VPt2S5Se (P3m1)

VPt2S5Se was modelled from TiPt2S5Se (P3m1; itself made from PtS2 by substitution) by replacing Ti by V.

Method
We optimised the atoms and lattice with plane-wave r2SCAN+D3(BJ) in our DFT code, keeping the symmetry. For comparison we relaxed it with the hybrid HSE06+D3(BJ) (our DFT code) and rVV10 (our DFT code).

Computing times, on virtual CPUs of a shared AMD EPYC server
Method | k-points | One run
r2SCAN+D3(BJ) (our DFT code) | 10×10×2 | 1.9 min on 1 CPU
rVV10 (our DFT code) | 10×10×2 | 68 s on 1 CPU
LAK (VASP) | 10×10×2 | not given
TM (VASP) | 10×10×2 | not given
HISS (our DFT code) | 5×5×1 | 3.2 min on 1 CPU
HSE06+D3(BJ) (our DFT code) | 10×10×2 | 1.8 min on 8 CPUs
HSE06+SOC (VASP) | 5×5×1 | not given
One run is the wall time to compute the 9-atom cell from scratch, at fixed geometry with those k-points, plus any analysis of its bands, orbitals and charges, which differs between methods.

The formation energy's elemental references include the S8 molecule. HSE06+D3(BJ) (our DFT code): In tests on layered crystals, this functional made a layer's own lattice about 1% too small, and put the layers about 3% too close. HSE06+D3(BJ) tends to make a metal's bands too wide and its moments too large, so a GGA is often nearer to measurement. Bulk VPt2S5Se was computed with parallel spins. At its relaxed geometry under rVV10, the lower of two antiparallel starts ends within 15 meV per magnetic atom, so the true order is left open.

Structure
Trigonal, P3m1 (No. 156), with a = 3.494 Å, c = 16.196 Å
S 1c (2/3, 1/3, 0.0711), 1a (0, 0, 0.5914), 1c (2/3, 1/3, 0.4215), 1a (0, 0, 0.9160), 1c (2/3, 1/3, 0.7463)
V 1b (1/3, 2/3, 0.3435)
Se 1a (0, 0, 0.2479)
Pt 1b (1/3, 2/3, 0.9935), 1b (1/3, 2/3, 0.6690)

Properties
Method | Formation energy (eV/atom) | Spin moment per atom (μB) | Volume per atom (Å³) | Bulk modulus (GPa)
r2SCAN+D3(BJ) | −0.654 | 0.12 | 19.03 | n/a
HSE06+D3(BJ) | −0.664 | 0.11 | 17.72 | n/a
rVV10 | −0.563 | 0.12 | 19.58 | 47

It has no band gap in r2SCAN+D3(BJ), and the states at the Fermi level are mainly V d and S p. It has none in HSE06+D3(BJ) either. The hybrid HSE06+D3(BJ) in the program VASP has no result, as it failed a test of convergence.

Stability
At 0 K, r2SCAN+D3(BJ) finds it unstable, with imaginary vibration at the zone centre (down to 59i cm⁻¹), though rVV10 finds no imaginary vibration at the zone centre.